Computed properties of Sc5CO5 (C2/m)

The starting structure is a calculated one from the Alexandria database (agm006059697).

The geometry is from r2SCAN (our DFT code, 500 eV cutoff) under symmetry constraints. Values from PBEsol (our DFT code) and the machine-learned potential MACE-MPA-0 follow a separate relaxation.

Computing times, on virtual CPUs of a shared AMD EPYC server
Method | k-points | One run
r2SCAN (our DFT code) | 9×9×6 | 1.7 min on 1 CPU
r2SCAN (VASP) | 9×9×6 | not given
PBEsol (our DFT code) | 9×9×6 | 56 s on 1 CPU
r2SCAN (our DFT code, second run) | 9×9×6 | 71 s on 1 CPU
HSE06 (our DFT code) | 9×9×6 | 51 s on 8 CPUs
HSEsol (our DFT code) | 9×9×6 | 51 s on 8 CPUs
MACE-MPA-0 | n/a | under 1 s on 1 CPU
One run is the wall time to compute the 11-atom cell from scratch, at fixed geometry with those k-points, plus any analysis of its bands, orbitals and charges, which differs between methods.

The formation energy's elemental references include diamond-cubic C. The density of states is a broadened average over interpolated bands, and can be 20% or more from the value at the Fermi level itself.

Formation energy (eV/atom): r2SCAN gives −3.120, PBEsol gives −2.936, MACE-MPA-0 gives −2.965
Volume per atom (Å³): r2SCAN gives 11.93, PBEsol gives 11.69, MACE-MPA-0 gives 12.25
Bulk modulus (GPa): PBEsol gives 171, MACE-MPA-0 gives 157
Density of states within 0.4 eV of E_F (states/eV per atom): r2SCAN gives 0.18, PBEsol gives 0.18
Shear modulus (GPa): PBEsol gives 116, MACE-MPA-0 gives 108

It has no band gap in r2SCAN, and the states at the Fermi level are mainly Sc d. It has none in HSE06 or HSEsol either.

At 0 K, PBEsol finds no imaginary vibration at the zone centre.

The crystal is monoclinic (C2/m). Its primitive cell in POSCAR format:
Sc5CO5
1.0
5.0206 -2.1939 -0.0022
5.0206 2.1939 -0.0022
-2.0211 0 5.9556
C O Sc
1 5 5
Direct
0.5 0.5 0
0.5 0.5 0.5
0.1782 0.1782 0.8515
0.8218 0.8218 0.1485
0.1803 0.1803 0.3282
0.8197 0.8197 0.6718
0 0 0
0.3353 0.3353 0.6664
0.6647 0.6647 0.3336
0.3454 0.3454 0.1792
0.6546 0.6546 0.8208